Relaxed structures: Cu2InAlO4

In Cu2InAlO4, every In atom was replaced by Sc or Ga. Each began in the structure of Cu2InAlO4, and the atoms and the lattice relaxed within its symmetry.

Cu2ScAlO4 (C2/m), held on the lattice of Cu2InAlO4, relaxed in PBE (VASP):
{"group": "C2/m", "cell": {"a": 11.65, "b": 3.097, "c": 5.49, "beta": 98.23}, "sites": [["Al", "2c", 0, 0, 0.5], ["Cu", "4i", 0.2498, 0.5, 0.7214], ["O", "4i", 0.0862, 0, 0.2195], ["O", "4i", 0.0864, 0.5, 0.6724], ["Sc", "2b", 0, 0.5, 0]]}
